Relaxed structures: HfTiTa2Si8

One point defect at a time was put into HfTiTa2Si8: Ta-on-Si antisite (site 3 of 8); Si vacancy (site 5 of 8); Ta vacancy (site 1 of 2). The perfect cell has 24 atoms. Its lattice was held, and the atoms relaxed.

HfTiTa2Si8 (Pm), relaxed in PBE (VASP):
{"group": "Pm", "cell": {"a": 7.189, "b": 3.603, "c": 7.273, "beta": 104.28}, "sites": [["Hf", "1a", 0.0532, 0, 0.2105], ["Si", "1a", 0.2269, 0, 0.8773], ["Si", "1a", 0.3773, 0, 0.5079], ["Si", "1a", 0.711, 0, 0.8772], ["Si", "1a", 0.8754, 0, 0.5045], ["Si", "1b", 0.1288, 0.5, 0.5075], ["Si", "1b", 0.2848, 0.5, 0.1072], ["Si", "1b", 0.6244, 0.5, 0.5049], ["Si", "1b", 0.7697, 0.5, 0.1075], ["Ta", "1a", 0.556, 0, 0.2204], ["Ta", "1b", 0.9458, 0.5, 0.7886], ["Ti", "1b", 0.4468, 0.5, 0.7865]]}

A neutral Ta-on-Si antisite (site 3 of 8) in HfTiTa2Si8 (Pm), 24-atom cell, relaxed in r2SCAN (VASP):
24
Lattice="0 -7.1695 0 7.2613 0 0.0547 -1.8008 3.5847 6.9053" pbc="T T T"
Ta 1.407 -1.792 0.346
Ta 1.461 -5.377 0.357
Si 3.372 -3.543 0.867
Si 3.372 -0.042 0.867
Si 6.222 -1.792 1.575
Si 5.91 -5.377 1.757
Si 0.408 -3.642 1.998
Si 0.408 0.057 1.998
Si 2.84 -1.792 2.595
Ta 3.129 -5.377 2.709
Ta 4.93 -3.36 3.119
Ta 4.93 -0.225 3.119
Ti 0.487 -1.792 3.831
Ti 0.485 1.792 3.852
Si 2.418 -3.521 4.347
Si 2.418 -0.064 4.347
Si 5.098 1.792 4.791
Si 5.237 -1.792 5.119
Si -0.56 -3.617 5.329
Si -0.56 0.032 5.329
Si 2.026 1.792 6.027
Si 2.021 -1.792 6.056
Hf 4.034 -3.592 6.593
Hf 4.034 0.007 6.593

A neutral Ta-on-Si antisite (site 3 of 8) in HfTiTa2Si8 (Pm), 24-atom cell, relaxed in PBE (VASP):
24
Lattice="0 -7.2057 0 7.273 0 0.0434 -1.8148 3.6029 6.9558" pbc="T T T"
Ta 1.467 -5.404 0.342
Ta 1.402 -1.801 0.346
Si 3.379 -3.561 0.867
Si 3.379 -0.042 0.867
Si 6.227 -1.801 1.578
Si 5.887 -5.404 1.763
Si 0.428 -3.666 2.019
Si 0.428 0.064 2.019
Si 2.832 -1.801 2.61
Ta 3.122 -5.404 2.709
Ta 4.934 -3.373 3.134
Ta 4.934 -0.23 3.134
Ti 0.479 -1.801 3.856
Ti 0.484 1.801 3.887
Si 2.418 -3.547 4.374
Si 2.418 -0.055 4.374
Si 5.058 1.801 4.802
Si 5.226 -1.801 5.145
Si -0.562 -3.64 5.365
Si -0.562 0.037 5.365
Si 2.019 -1.801 6.087
Si 2.023 1.801 6.071
Hf 4.039 -3.609 6.639
Hf 4.039 0.006 6.639

A neutral Si vacancy (site 5 of 8) in HfTiTa2Si8 (Pm), 24-atom cell, relaxed in r2SCAN (VASP):
23
Lattice="0 -7.1695 0 7.2613 0 0.0547 -1.8008 3.5847 6.9053" pbc="T T T"
Ta 1.425 -5.377 0.344
Ta 1.454 -1.792 0.409
Si 3.385 -3.594 0.882
Si 3.385 0.009 0.882
Si 6.088 -1.792 1.611
Si 6.065 -5.377 1.692
Si 0.38 -3.586 1.991
Si 0.38 0.001 1.991
Si 2.947 -1.792 2.632
Si 2.996 -5.377 2.663
Ta 4.929 -3.535 3.121
Ta 4.929 -0.05 3.121
Ti 0.514 -1.792 3.847
Ti 0.607 1.792 3.804
Si 2.494 -3.59 4.343
Si 2.494 0.005 4.343
Si 5.324 -1.792 5.027
Si -0.818 -3.834 5.273
Si -0.818 0.25 5.273
Si 2.003 -1.792 6.035
Si 2.06 1.792 6.04
Hf 4.052 -3.542 6.607
Hf 4.052 -0.043 6.607

A neutral Si vacancy (site 5 of 8) in HfTiTa2Si8 (Pm), 24-atom cell, relaxed in PBE (VASP):
23
Lattice="0 -7.2057 0 7.273 0 0.0434 -1.8148 3.6029 6.9558" pbc="T T T"
Ta 1.424 -5.404 0.34
Ta 1.453 -1.801 0.41
Si 3.392 -3.612 0.882
Si 3.392 0.009 0.882
Si 6.079 -1.801 1.613
Si 6.059 -5.404 1.684
Si 0.392 -3.604 2.01
Si 0.392 0.001 2.01
Si 2.945 -1.801 2.647
Si 2.992 -5.404 2.676
Ta 4.934 -3.558 3.139
Ta 4.934 -0.045 3.139
Ti 0.598 1.801 3.826
Ti 0.505 -1.801 3.876
Si 2.487 -3.607 4.367
Si 2.487 0.004 4.367
Si 5.308 -1.801 5.051
Si -0.813 -3.85 5.311
Si -0.813 0.248 5.311
Si 1.998 -1.801 6.072
Si 2.049 1.801 6.077
Hf 4.053 -3.569 6.643
Hf 4.053 -0.034 6.643

A neutral Ta vacancy (site 1 of 2) in HfTiTa2Si8 (Pm), 24-atom cell, relaxed in r2SCAN (VASP):
23
Lattice="0 -7.1695 0 7.2613 0 0.0547 -1.8008 3.5847 6.9053" pbc="T T T"
Ta 1.426 -1.792 0.38
Si 3.296 -3.641 0.876
Si 3.296 0.057 0.876
Si 6.151 -5.377 1.636
Si 6.122 -1.792 1.694
Si 0.44 -3.652 1.917
Si 0.44 0.067 1.917
Si 2.84 -5.377 2.574
Si 2.933 -1.792 2.602
Ta 4.85 -3.6 3.106
Ta 4.85 0.015 3.106
Ti 0.521 -1.792 3.812
Ti 0.498 1.792 3.834
Si 2.457 -3.582 4.323
Si 2.457 -0.002 4.323
Si 5.239 -1.792 5.013
Si 5.265 1.792 4.981
Si -0.5 -3.514 5.441
Si -0.5 -0.071 5.441
Si 1.936 -1.792 6.045
Si 2.018 1.792 6.051
Hf 4.026 -3.597 6.592
Hf 4.026 0.013 6.592

A neutral Ta vacancy (site 1 of 2) in HfTiTa2Si8 (Pm), 24-atom cell, relaxed in PBE (VASP):
23
Lattice="0 -7.2057 0 7.273 0 0.0434 -1.8148 3.6029 6.9558" pbc="T T T"
Ta 1.421 -1.801 0.378
Si 3.298 -3.663 0.875
Si 3.298 0.061 0.875
Si 6.145 -5.404 1.636
Si 6.121 -1.801 1.691
Si 0.461 -3.679 1.931
Si 0.461 0.076 1.931
Si 2.834 -5.404 2.587
Si 2.932 -1.801 2.615
Ta 4.854 -3.619 3.119
Ta 4.854 0.016 3.119
Ti 0.51 -1.801 3.832
Ti 0.487 1.801 3.862
Si 2.45 -3.6 4.348
Si 2.45 -0.002 4.348
Si 5.225 -1.801 5.034
Si 5.257 1.801 5.007
Si -0.489 -3.523 5.49
Si -0.489 -0.08 5.49
Si 1.924 -1.801 6.08
Si 2.011 1.801 6.091
Hf 4.023 -3.614 6.631
Hf 4.023 0.011 6.631
